Relaxed structures: Zn2GaNO2

Films of Zn2GaNO2 with (100) faces were cut to different thicknesses. Each has the bulk's composition, and bare surfaces. Indices refer to the conventional cell of the ordered crystal (Cmc21). The in-plane lattice was held at the bulk's, and all atoms relaxed.

Zn2GaNO2 (Cmc21), relaxed in r2SCAN+D4:
{"group": "Cmc2_1", "cell": {"a": 9.574, "b": 5.573, "c": 5.213}, "sites": [["Ga", "4a", 0, 0.3442, 0.0063], ["N", "4a", 0, 0.3431, 0.3674], ["O", "8b", 0.1603, 0.1727, 0.8885], ["Zn", "8b", 0.1614, 0.1706, 0.5007]]}

The (100) surface of Zn2GaNO2 (Cmc21), 4.8 Å film, relaxed in HSE06:
12
Lattice="5.235 0 0 0 5.6085 0 0 0 16.0938" pbc="T T F"
O 4.605 1.859 6.536
O 1.987 3.75 6.536
Zn 2.708 1.982 6.675
Zn 0.09 3.626 6.675
N 1.884 0.866 8.047
Ga 5.228 0.878 8.047
Ga 2.61 4.73 8.047
N 4.502 4.743 8.047
Zn 2.708 1.982 9.419
Zn 0.09 3.626 9.419
O 4.605 1.859 9.558
O 1.987 3.75 9.558

The (100) surface of Zn2GaNO2 (Cmc21), 4.8 Å film, relaxed in PBEsol:
12
Lattice="5.2293 0 0 0 5.5823 0 0 0 16.0938" pbc="T T F"
O 4.598 1.841 6.515
O 1.983 3.741 6.515
Zn 2.712 1.987 6.699
Zn 0.097 3.596 6.699
N 1.878 0.868 8.047
Ga 5.216 0.877 8.047
Ga 2.601 4.705 8.047
N 4.493 4.714 8.047
Zn 2.712 1.987 9.395
Zn 0.097 3.596 9.395
O 4.598 1.841 9.579
O 1.983 3.741 9.579

The (100) surface of Zn2GaNO2 (Cmc21), 4.8 Å film, relaxed in r2SCAN:
12
Lattice="5.2297 0 0 0 5.5902 0 0 0 16.0938" pbc="T T F"
O 4.599 1.848 6.53
O 1.985 3.742 6.53
Zn 2.708 1.981 6.686
Zn 0.093 3.609 6.686
N 1.88 0.866 8.047
Ga 5.22 0.876 8.047
Ga 2.605 4.714 8.047
N 4.494 4.724 8.047
Zn 2.708 1.981 9.408
Zn 0.093 3.609 9.408
O 4.599 1.848 9.564
O 1.985 3.742 9.564

The (100) surface of Zn2GaNO2 (Cmc21), 4.8 Å film, relaxed in r2SCAN+D4:
12
Lattice="5.2133 0 0 0 5.5729 0 0 0 16.0938" pbc="T T F"
O 4.587 1.838 6.526
O 1.98 3.735 6.526
Zn 2.698 1.973 6.682
Zn 0.091 3.6 6.682
N 1.874 0.866 8.047
Ga 5.202 0.874 8.047
Ga 2.596 4.699 8.047
N 4.481 4.707 8.047
Zn 2.698 1.973 9.412
Zn 0.091 3.6 9.412
O 4.587 1.838 9.568
O 1.98 3.735 9.568

The (100) surface of Zn2GaNO2 (Cmc21), 9.6 Å film, relaxed in HSE06:
24
Lattice="5.235 0 0 0 5.6085 0 0 0 20.8939" pbc="T T F"
O 4.621 1.864 6.528
O 2.004 3.744 6.528
Zn 2.734 1.992 6.713
Zn 0.117 3.616 6.713
Ga 0.015 0.87 7.988
N 1.902 0.868 8.034
Ga 2.633 4.738 7.988
N 4.519 4.741 8.034
Zn 2.591 1.837 9.619
O 4.638 1.83 9.567
O 2.02 3.778 9.567
Zn 5.209 3.771 9.619
O 2.02 0.974 11.327
Zn 5.209 0.967 11.275
Zn 2.591 4.641 11.275
O 4.638 4.635 11.327
Ga 2.633 1.934 12.906
N 4.519 1.936 12.86
Ga 0.015 3.675 12.906
N 1.902 3.672 12.86
Zn 0.117 0.812 14.181
Zn 2.734 4.796 14.181
O 2.004 0.94 14.366
O 4.621 4.668 14.366

The (100) surface of Zn2GaNO2 (Cmc21), 9.6 Å film, relaxed in PBEsol:
24
Lattice="5.2293 0 0 0 5.5823 0 0 0 20.8939" pbc="T T F"
O 4.618 1.849 6.516
O 2.003 3.734 6.516
Zn 2.743 1.996 6.754
Zn 0.129 3.586 6.754
Ga 0.013 0.869 7.995
N 1.899 0.871 8.048
Ga 2.628 4.713 7.995
N 4.514 4.712 8.048
Zn 2.589 1.828 9.623
O 4.622 1.827 9.578
O 2.007 3.755 9.578
Zn 5.203 3.755 9.623
O 2.007 0.964 11.316
Zn 5.203 0.963 11.271
Zn 2.589 4.619 11.271
O 4.622 4.618 11.316
N 4.514 1.921 12.846
N 1.899 3.662 12.846
Ga 2.628 1.922 12.899
Ga 0.013 3.66 12.899
Zn 0.129 0.795 14.14
Zn 2.743 4.787 14.14
O 2.003 0.943 14.378
O 4.618 4.64 14.378

The (100) surface of Zn2GaNO2 (Cmc21), 9.6 Å film, relaxed in r2SCAN:
24
Lattice="5.2297 0 0 0 5.5902 0 0 0 20.8939" pbc="T T F"
O 4.617 1.855 6.529
O 2.002 3.735 6.529
Zn 2.735 1.99 6.735
Zn 0.12 3.6 6.735
Ga 0.015 0.869 7.995
N 1.899 0.868 8.046
Ga 2.63 4.721 7.995
N 4.514 4.722 8.046
Zn 2.591 1.833 9.624
O 4.628 1.827 9.573
O 2.013 3.764 9.573
Zn 5.206 3.758 9.624
O 2.013 0.968 11.321
Zn 5.206 0.962 11.27
Zn 2.591 4.628 11.27
O 4.628 4.622 11.321
N 4.514 1.927 12.848
N 1.899 3.663 12.848
Ga 2.63 1.926 12.899
Ga 0.015 3.664 12.899
Zn 0.12 0.805 14.159
Zn 2.735 4.785 14.159
O 2.002 0.94 14.365
O 4.617 4.65 14.365

The (100) surface of Zn2GaNO2 (Cmc21), 9.6 Å film, relaxed in r2SCAN+D4:
24
Lattice="5.2133 0 0 0 5.5729 0 0 0 20.8939" pbc="T T F"
O 4.604 1.845 6.53
O 1.998 3.728 6.53
Zn 2.725 1.983 6.738
Zn 0.118 3.59 6.738
Ga 0.014 0.866 8
Ga 2.621 4.707 8
N 1.893 0.868 8.053
N 4.5 4.705 8.053
Zn 2.584 1.828 9.627
O 4.613 1.821 9.575
Zn 5.19 3.745 9.627
O 2.006 3.752 9.575
O 2.006 0.965 11.319
Zn 5.19 0.958 11.267
Zn 2.584 4.615 11.267
O 4.613 4.608 11.319
N 4.5 1.919 12.841
N 1.893 3.654 12.841
Ga 2.621 1.92 12.894
Ga 0.014 3.653 12.894
Zn 0.118 0.804 14.156
Zn 2.725 4.769 14.156
O 1.998 0.941 14.364
O 4.604 4.631 14.364

The (100) surface of Zn2GaNO2 (Cmc21), 14.4 Å film, relaxed in HSE06:
36
Lattice="5.235 0 0 0 5.6085 0 0 0 25.694" pbc="T T F"
O 4.63 1.864 6.519
O 2.012 3.744 6.519
Zn 2.742 1.991 6.701
Zn 0.124 3.617 6.701
Ga 0.023 0.871 7.981
N 1.91 0.868 8.023
Ga 2.641 4.738 7.981
N 4.527 4.741 8.023
Zn 2.603 1.842 9.6
O 4.647 1.828 9.561
O 2.029 3.78 9.561
Zn 5.221 3.767 9.6
O 2.021 0.97 11.309
Zn 5.216 0.964 11.286
Zn 2.598 4.645 11.286
O 4.639 4.639 11.309
Ga 2.634 1.932 12.847
N 4.524 1.93 12.847
Ga 0.017 3.676 12.847
N 1.906 3.679 12.847
O 2.021 0.97 14.385
Zn 5.216 0.964 14.408
Zn 2.598 4.645 14.408
O 4.639 4.639 14.385
Zn 2.603 1.842 16.094
O 4.647 1.828 16.133
O 2.029 3.78 16.133
Zn 5.221 3.767 16.094
Ga 0.023 0.871 17.713
N 1.91 0.868 17.671
Ga 2.641 4.738 17.713
N 4.527 4.741 17.671
Zn 2.742 1.991 18.993
Zn 0.124 3.617 18.993
O 4.63 1.864 19.175
O 2.012 3.744 19.175

The (100) surface of Zn2GaNO2 (Cmc21), 14.4 Å film, relaxed in PBEsol:
36
Lattice="5.2293 0 0 0 5.5823 0 0 0 25.694" pbc="T T F"
O 4.627 1.849 6.518
O 2.013 3.734 6.518
Zn 2.752 1.995 6.751
Zn 0.138 3.587 6.751
Ga 0.022 0.87 7.998
N 1.908 0.87 8.046
Ga 2.637 4.712 7.998
N 4.523 4.712 8.046
Zn 2.602 1.833 9.614
O 4.632 1.824 9.583
Zn 5.216 3.749 9.614
O 2.018 3.758 9.583
O 2.009 0.96 11.307
Zn 5.211 0.96 11.292
Zn 2.596 4.622 11.292
O 4.624 4.623 11.307
Ga 2.631 1.921 12.847
N 4.521 1.911 12.847
Ga 0.016 3.662 12.847
N 1.906 3.671 12.847
O 2.009 0.96 14.387
Zn 5.211 0.96 14.402
Zn 2.596 4.622 14.402
O 4.624 4.623 14.387
Zn 2.602 1.833 16.08
O 4.632 1.824 16.111
Zn 5.216 3.749 16.08
O 2.018 3.758 16.111
N 1.908 0.87 17.648
N 4.523 4.712 17.648
Ga 0.022 0.87 17.696
Ga 2.637 4.712 17.696
Zn 2.752 1.995 18.943
Zn 0.138 3.587 18.943
O 4.627 1.849 19.176
O 2.013 3.734 19.176

The (100) surface of Zn2GaNO2 (Cmc21), 14.4 Å film, relaxed in r2SCAN:
36
Lattice="5.2297 0 0 0 5.5902 0 0 0 25.694" pbc="T T F"
O 4.625 1.855 6.529
O 2.01 3.735 6.529
Zn 2.743 1.989 6.731
Zn 0.128 3.601 6.731
Ga 0.023 0.869 7.996
N 1.907 0.868 8.042
Ga 2.638 4.721 7.996
N 4.522 4.722 8.042
Zn 2.603 1.837 9.613
O 4.638 1.824 9.575
O 2.023 3.766 9.575
Zn 5.218 3.753 9.613
O 2.015 0.964 11.311
Zn 5.213 0.96 11.29
Zn 2.598 4.631 11.29
O 4.63 4.626 11.311
Ga 2.632 1.925 12.847
N 4.52 1.919 12.847
Ga 0.017 3.665 12.847
N 1.905 3.671 12.847
O 2.015 0.964 14.383
Zn 5.213 0.96 14.404
Zn 2.598 4.631 14.404
O 4.63 4.626 14.383
Zn 2.603 1.837 16.081
O 4.638 1.824 16.119
O 2.023 3.766 16.119
Zn 5.218 3.753 16.081
Ga 0.023 0.869 17.698
N 1.907 0.868 17.652
Ga 2.638 4.721 17.698
N 4.522 4.722 17.652
Zn 2.743 1.989 18.963
Zn 0.128 3.601 18.963
O 4.625 1.855 19.165
O 2.01 3.735 19.165

The (100) surface of Zn2GaNO2 (Cmc21), 14.4 Å film, relaxed in r2SCAN+D4:
36
Lattice="5.2133 0 0 0 5.5729 0 0 0 25.694" pbc="T T F"
O 4.613 1.845 6.537
O 2.006 3.728 6.537
Zn 2.733 1.982 6.741
Zn 0.127 3.591 6.741
Ga 0.022 0.867 8.009
Ga 2.629 4.706 8.009
N 1.902 0.868 8.057
N 4.508 4.705 8.057
Zn 2.596 1.833 9.624
O 4.623 1.819 9.586
Zn 5.203 3.74 9.624
O 2.016 3.754 9.586
O 2.007 0.96 11.314
Zn 5.197 0.956 11.294
Zn 2.59 4.617 11.294
O 4.614 4.612 11.314
Ga 2.623 1.919 12.847
N 4.506 1.912 12.847
Ga 0.016 3.654 12.847
N 1.899 3.661 12.847
O 2.007 0.96 14.38
Zn 5.197 0.956 14.4
Zn 2.59 4.617 14.4
O 4.614 4.612 14.38
Zn 2.596 1.833 16.07
O 4.623 1.819 16.108
Zn 5.203 3.74 16.07
O 2.016 3.754 16.108
N 1.902 0.868 17.637
N 4.508 4.705 17.637
Ga 0.022 0.867 17.685
Ga 2.629 4.706 17.685
Zn 2.733 1.982 18.953
Zn 0.127 3.591 18.953
O 4.613 1.845 19.156
O 2.006 3.728 19.156
